Trigonal YNi12B6 from first principles

The starting structure is Materials Project mp-1106267.

VASP relaxed the atoms and the lattice in PBE, with PBE PAW potentials (B, Ni_pv, Y_sv), a 520 eV cutoff, Gaussian smearing of 0.1 eV and 5×5×5 k-points along the computed cell's own vectors. The spins are collinear and spin–orbit coupling is left out, so no moment has an orbital part. An atom's moment is the part within a sphere round it, so the atoms' moments needn't add up to the cell's.

Computing times, on virtual CPUs of a shared Intel Xeon server
Method | k-points | Work | Runs | Total CPU time
PBE (VASP) | 5×5×5 | 1 cell of 19 atoms, relaxed | 4 | 3.6 h
A total includes any relaxation, mostly from another method's geometry, and further runs for band edges, spin states, other properties or references, whose cells and meshes can differ.

The PBE formation energy is against the pure elements, each relaxed by the same method, and has no fitted corrections. In a test on known compounds, such values lay typically 0.05 eV per atom from measured enthalpies, and over 0.18 in one case of ten. It doesn't show whether the crystal is stable against other compounds.

The crystal is trigonal (R-3m). Its 19-atom cell in extended XYZ format, in Å:
19
Lattice="4.7361 2.7344 2.4557 -4.7361 2.7344 2.4557 0 -5.4688 2.4557" pbc="T T T"
B -2.066 -1.193 4.558
B 0 2.386 4.558
B 2.066 -1.193 4.558
B 2.066 1.193 2.81
B 0 -2.386 2.81
B -2.066 1.193 2.81
Ni 3.505 0 3.684
Ni -1.752 -3.035 3.684
Ni -1.752 3.035 3.684
Ni 1.752 3.035 3.684
Ni 1.752 -3.035 3.684
Ni -3.505 0 3.684
Ni 1.263 0.729 4.685
Ni 0 -1.459 4.685
Ni -1.263 0.729 4.685
Ni -1.263 -0.729 2.682
Ni 0 1.459 2.682
Ni 1.263 -0.729 2.682
Y 0 0 0

Spin moments in μB, in the same order of atoms:
PBE: 0.00 0.00 0.00 0.00 0.00 0.00 0.00 0.00 0.00 0.00 0.00 0.00 0.00 0.00 0.00 0.00 0.00 0.00 0.00

Net spin moment of the 19-atom cell: PBE gives 0.00 μB
Formation energy: PBE gives −0.391 eV/atom
Volume: PBE gives 10.04 Å³ per atom

In PBE the state given has no atom with a moment of 0.1 μB or more, and no gap or one of under 0.1 eV. Its spins started with sizes of 1.5 μB on Ni. The crystal was first relaxed from a start with parallel spins, and two other patterns of signs were then tried at that geometry. Both ended with much the same moments as the first. An order that wasn't tried may lie lower. The relaxation kept the symmetry of the atoms and their starting spins. Any distortions of under 0.02 Å were then averaged out.